Crystal record: ScW2Al4 (I4/mmm)

The starting structure is a calculated one, made by putting other elements into a structure from the Materials Project or the Crystallography Open Database and relaxing it with the learned potential PET-OMat.

How was it computed?
We optimised the atoms and lattice with plane-wave r2SCAN in our DFT code, keeping the symmetry. For comparison we relaxed it with the hybrid HSE06 (our DFT code) and PBEsol (our DFT code).

Computing times, on virtual CPUs of a shared AMD EPYC server
Method | k-points | One run
r2SCAN (our DFT code) | 8×8×8 | 38 s on 1 CPU
PBEsol (our DFT code) | 8×8×8 | 21 s on 1 CPU
MS1 (VASP) | 8×8×8 | not given
MS2 (VASP) | 8×8×8 | not given
HSE06 (our DFT code) | 7×7×7 | 43 s on 4 CPUs
One run is the wall time to compute the 7-atom cell from scratch, at fixed geometry with those k-points, plus any analysis of its bands, orbitals and charges, which differs between methods.

The resistivity is only the part that phonons cause in a perfect, ordered crystal, by the Boltzmann equation with harmonic phonons and no thermal expansion. ABINIT's is scaled to our DFT code's PBEsol plasma energy. In tests, half of 74 compounds measured 1.1 to 2 times r2SCAN's value, or 1.2 to 2.1 times PBEsol's, in part from their defects. A quarter measured more, carbides often several times as much, and a few about a third less than was computed. Spin-orbit coupling is left out, and can matter with W: in tests with Ta, W, Re, Ir and Pt, leaving it out put the resistivity 4 to 36% low. The mean over directions is the inverse of the mean conductivity, and is near a polycrystal's value. HSE06 tends to make a metal's bands too wide and its moments too large, so a GGA is often nearer to measurement.

Where are the atoms?
Tetragonal, I4/mmm (No. 139), with a = 6.604 Å, c = 5.291 Å
Al 8h (0.304, 0.304, 0)
Sc 2a (0, 0, 0)
W 4d (0, 1/2, 1/4)

What does the calculation predict?
Property | r2SCAN | HSE06 | PBEsol
Formation energy (eV/atom) | −0.309 | −0.304 | −0.264
Volume per atom (Å³) | 16.48 | 16.43 | 16.33
Resistivity from phonons at 300 K (mean over directions), in μΩ cm | 18.4 | n/a | 19.6
Bulk modulus (GPa) | n/a | n/a | 154

It has no band gap in r2SCAN, and the states at the Fermi level are mainly W d and Sc d. It has none in HSE06 either.

What is known of its stability?
At 0 K, r2SCAN finds no imaginary vibration in a supercell of 56 atoms.